Relaxed structures: MnFe2Ni

One point defect at a time was put into MnFe2Ni: Mn vacancy; Fe-on-Ni antisite. The perfect cell has 36 atoms. Its lattice was held, and the atoms relaxed.

MnFe2Ni (P-6m2), spin-polarized, relaxed in r2SCAN:
{"group": "P-6m2", "cell": {"a": 2.59, "c": 8.436}, "sites": [["Fe", "2h", "1/3", "2/3", 0.2591], ["Mn", "1e", "2/3", "1/3", 0], ["Ni", "1f", "2/3", "1/3", 0.5]]}

MnFe2Ni (P-6m2), spin-polarized, relaxed in r2SCAN+rVV10:
{"group": "P-6m2", "cell": {"a": 2.579, "c": 8.402}, "sites": [["Fe", "2h", "1/3", "2/3", 0.2589], ["Mn", "1e", "2/3", "1/3", 0], ["Ni", "1f", "2/3", "1/3", 0.5]]}

A neutral Mn vacancy in MnFe2Ni (P-6m2), 36-atom cell, spin-polarized, relaxed in r2SCAN:
{"group": "P-6m2", "cell": {"a": 7.769, "c": 8.436}, "sites": [["Fe", "6n", 0.2221, 0.4442, 0.2571], ["Fe", "6n", 0.2283, 0.1141, 0.2616], ["Fe", "6n", 0.5567, 0.1134, 0.2606], ["Mn", "1c", "1/3", "2/3", 0], ["Mn", "1e", "2/3", "1/3", 0], ["Mn", "6l", 0.0045, 0.3314, 0], ["Ni", "1b", 0, 0, 0.5], ["Ni", "1d", "1/3", "2/3", 0.5], ["Ni", "1f", "2/3", "1/3", 0.5], ["Ni", "6m", 0.0035, 0.3339, 0.5]]}

A neutral Mn vacancy in MnFe2Ni (P-6m2), 36-atom cell, spin-polarized, relaxed in PBEsol (doubtful):
{"group": "P-6m2", "cell": {"a": 7.331, "c": 7.849}, "sites": [["Fe", "6n", 0.218, 0.109, 0.2417], ["Fe", "6n", 0.2229, 0.4458, 0.2435], ["Fe", "6n", 0.5555, 0.111, 0.2462], ["Mn", "1c", "1/3", "2/3", 0], ["Mn", "1e", "2/3", "1/3", 0], ["Mn", "6l", 0.3331, 0.0012, 0], ["Ni", "1b", 0, 0, 0.5], ["Ni", "1d", "1/3", "2/3", 0.5], ["Ni", "1f", "2/3", "1/3", 0.5], ["Ni", "6m", 0.0002, 0.3326, 0.5]]}

A neutral Mn vacancy in MnFe2Ni (P-6m2), 36-atom cell, spin-polarized, relaxed in r2SCAN+rVV10:
{"group": "P-6m2", "cell": {"a": 7.737, "c": 8.402}, "sites": [["Fe", "6n", 0.2223, 0.4447, 0.2572], ["Fe", "6n", 0.2271, 0.1135, 0.2604], ["Fe", "6n", 0.5565, 0.113, 0.2603], ["Mn", "1c", "1/3", "2/3", 0], ["Mn", "1e", "2/3", "1/3", 0], ["Mn", "6l", 0.0043, 0.3313, 0], ["Ni", "1b", 0, 0, 0.5], ["Ni", "1d", "1/3", "2/3", 0.5], ["Ni", "1f", "2/3", "1/3", 0.5], ["Ni", "6m", 0.0032, 0.3337, 0.5]]}

A neutral Fe-on-Ni antisite in MnFe2Ni (P-6m2), 36-atom cell, spin-polarized, relaxed in r2SCAN:
{"group": "P-6m2", "cell": {"a": 7.769, "c": 8.436}, "sites": [["Fe", "1b", 0, 0, 0.5], ["Fe", "6n", 0.2213, 0.4426, 0.2614], ["Fe", "6n", 0.2216, 0.1108, 0.2519], ["Fe", "6n", 0.5547, 0.1095, 0.2605], ["Mn", "1a", 0, 0, 0], ["Mn", "1c", "1/3", "2/3", 0], ["Mn", "1e", "2/3", "1/3", 0], ["Mn", "6l", 0.0013, 0.3344, 0], ["Ni", "1d", "1/3", "2/3", 0.5], ["Ni", "1f", "2/3", "1/3", 0.5], ["Ni", "6m", 0.333, 0.0026, 0.5]]}

A neutral Fe-on-Ni antisite in MnFe2Ni (P-6m2), 36-atom cell, spin-polarized, relaxed in PBEsol (doubtful):
{"group": "P-6m2", "cell": {"a": 7.331, "c": 7.849}, "sites": [["Fe", "1b", 0, 0, 0.5], ["Fe", "6n", 0.2211, 0.4421, 0.2444], ["Fe", "6n", 0.2218, 0.1109, 0.2416], ["Fe", "6n", 0.5551, 0.1103, 0.2439], ["Mn", "1a", 0, 0, 0], ["Mn", "1c", "1/3", "2/3", 0], ["Mn", "1e", "2/3", "1/3", 0], ["Mn", "6l", 0.3337, 0.0001, 0], ["Ni", "1d", "1/3", "2/3", 0.5], ["Ni", "1f", "2/3", "1/3", 0.5], ["Ni", "6m", 0.3325, 0.0004, 0.5]]}

A neutral Fe-on-Ni antisite in MnFe2Ni (P-6m2), 36-atom cell, spin-polarized, relaxed in r2SCAN+rVV10:
{"group": "P-6m2", "cell": {"a": 7.737, "c": 8.402}, "sites": [["Fe", "1b", 0, 0, 0.5], ["Fe", "6n", 0.2212, 0.1106, 0.2514], ["Fe", "6n", 0.2235, 0.4469, 0.2614], ["Fe", "6n", 0.5536, 0.1071, 0.2604], ["Mn", "1a", 0, 0, 0], ["Mn", "1c", "1/3", "2/3", 0], ["Mn", "1e", "2/3", "1/3", 0], ["Mn", "6l", 0.0009, 0.3336, 0], ["Ni", "1d", "1/3", "2/3", 0.5], ["Ni", "1f", "2/3", "1/3", 0.5], ["Ni", "6m", 0.3323, 0.0039, 0.5]]}
